Sn5Ge10C (P3m1)

Sn5Ge10C was built from Sn5Ge10Si (P3m1; itself made from Ge by substitution) by replacing Si by C.

How was it computed?
The geometry is from r2SCAN (VASP, 520 eV cutoff) under symmetry constraints. Values from PBEsol (GPAW) follow a separate relaxation.

Computing times, on virtual CPUs of a shared Intel Xeon server
Method | k-points | One run
r2SCAN (VASP) | 9×9×1 | not given
PBEsol (GPAW) | 9×9×1 | 2.3 min on 6 CPUs
HSE06 (VASP) | 8×8×1 | not given
One run is the wall time to compute the 16-atom cell from scratch, at fixed geometry with those k-points, plus any analysis of its bands, orbitals and charges, which differs between methods. HSE06 (VASP) takes its exact exchange from every second k-point along each axis.

A machine-learned potential finds that this structure, once disturbed, distorts and gains at least 39 meV per atom. The formation energy's elemental references include diamond-cubic C. The density of states is a broadened average over interpolated bands, and can be 20% or more from the value at the Fermi level itself.

Where are the atoms?
The crystal is trigonal, P3m1 (No. 156), with a = 4.122 Å, c = 27.370 Å. Its sites are C 1a (0, 0, 0.3357); Ge 1b (1/3, 2/3, 0.2266), 1b (1/3, 2/3, 0.3168), 1b (1/3, 2/3, 0.4401), 1c (2/3, 1/3, 0.1986), 1a (0, 0, 0.4098), 1b (1/3, 2/3, 0.9582), 1b (1/3, 2/3, 0.5296), 1c (2/3, 1/3, 0.6491), 1a (0, 0, 0.8252), 1c (2/3, 1/3, 0.5588); Sn 1b (1/3, 2/3, 0.0534), 1c (2/3, 1/3, 0.1016), 1b (1/3, 2/3, 0.6857), 1b (1/3, 2/3, 0.7888), 1a (0, 0, 0.9219).

What does the calculation predict?
Property | Method and value
Formation energy (eV/atom) | r2SCAN gives 0.302, PBEsol gives 0.284
Volume per atom (Å³) | r2SCAN gives 25.18, PBEsol gives 24.95
Density of states within 0.4 eV of E_F (states/eV per atom) | r2SCAN gives 0.13, PBEsol gives 0.17

It has no band gap in r2SCAN.

What is known of its stability?
At 0 K, the machine-learned potential MACE-MPA-0 finds it unstable, with imaginary vibration in a supercell of 64 atoms (down to 59i cm⁻¹). In r2SCAN it is unstable against its elements.